Orthorhombic Sc2SnO5 from first principles

Sc2SnO5 was derived from Bi2SiO5 (Cmc21) by replacing Bi by Sc, then replacing Si by Sn.

The geometry is from HSE06 (our DFT code, 420 eV cutoff) under symmetry constraints. Values from r2SCAN (our DFT code) and the machine-learned potential MACE-MPA-0 follow a separate relaxation.

Computing times, on virtual CPUs of a shared Intel Xeon server
Method | k-points | One run
HSE06 (our DFT code) | 3×3×3 | 3.7 min on 1 CPU
r2SCAN (our DFT code) | 5×5×5 | 2.1 min on 1 CPU
TM (VASP) | 5×5×5 | not given
r2SCAN+rVV10 (our DFT code) | 5×5×5 | 1.8 min on 1 CPU
HSE12 (our DFT code) | 3×3×3 | 2.9 min on 1 CPU
HSE06+BSE (VASP) | 5×5×5 | not given
MACE-MPA-0 | n/a | 1 s on 1 CPU
One run is the wall time to compute the 16-atom cell from scratch, at fixed geometry with those k-points, plus any analysis of its bands, orbitals and charges, which differs between methods. Semilocal runs correct the energies, forces and stresses of HSE06 (our DFT code) and HSE12 (our DFT code) for a coarse k-mesh, and a single run's time leaves them out. The time of a method with +BSE in its name includes its semilocal bands and screening, but not the run whose gap it borrows.

An atom moved by 0.9 Å as the cell relaxed, so its bonds may not be those that it was built with. A machine-learned potential finds that this structure, once disturbed, distorts and gains at least 46 meV per atom. The HSE06 k-mesh is coarse, which can put its gap about 0.05 eV off.

data_Sc2SnO5
_symmetry_space_group_name_H-M 'Cmc21'
_symmetry_Int_Tables_number 36
_cell_length_a 14.364
_cell_length_b 5.034
_cell_length_c 5.213
_cell_angle_alpha 90
_cell_angle_beta 90
_cell_angle_gamma 90
loop_
_atom_site_label
_atom_site_fract_x
_atom_site_fract_y
_atom_site_fract_z
O1 0 0.4286 0.3273
O2 0.0904 0.031 0.721
O3 0.2244 0.4941 0.1924
Sn1 0 0.2113 0.9908
Sc1 0.1829 0.2057 0.4486

Method | Band gap (eV) | Formation energy (eV/atom) | Volume per atom (Å³) | Harmonic-mean electron mass (m_e)
HSE06 | 3.43 | −2.828 | 11.78 | n/a
r2SCAN | 2.54 | −2.975 | 11.81 | 0.510
MACE-MPA-0 | n/a | −2.854 | 12.25 | n/a

In HSE06 the gap is indirect. Excitons were added by the Bethe-Salpeter equation (HSE06+BSE, in VASP), on r2SCAN bands moved rigidly to the gap of HSE06. The equation's k-mesh and limited bands can put its refractive index 5% off, or 10% near the absorption edge. HSE06's gap is often 1 to 3 eV too narrow in a wide-gap crystal, and about 1 eV in a thin film, which puts the excitons too low by as much, and an index up to 15% too high. In HSE06+BSE, the mean refractive index at 589 nm is 2.17.

At 0 K, HSE06 finds it unstable, with imaginary vibration at the zone centre (down to 133i cm⁻¹).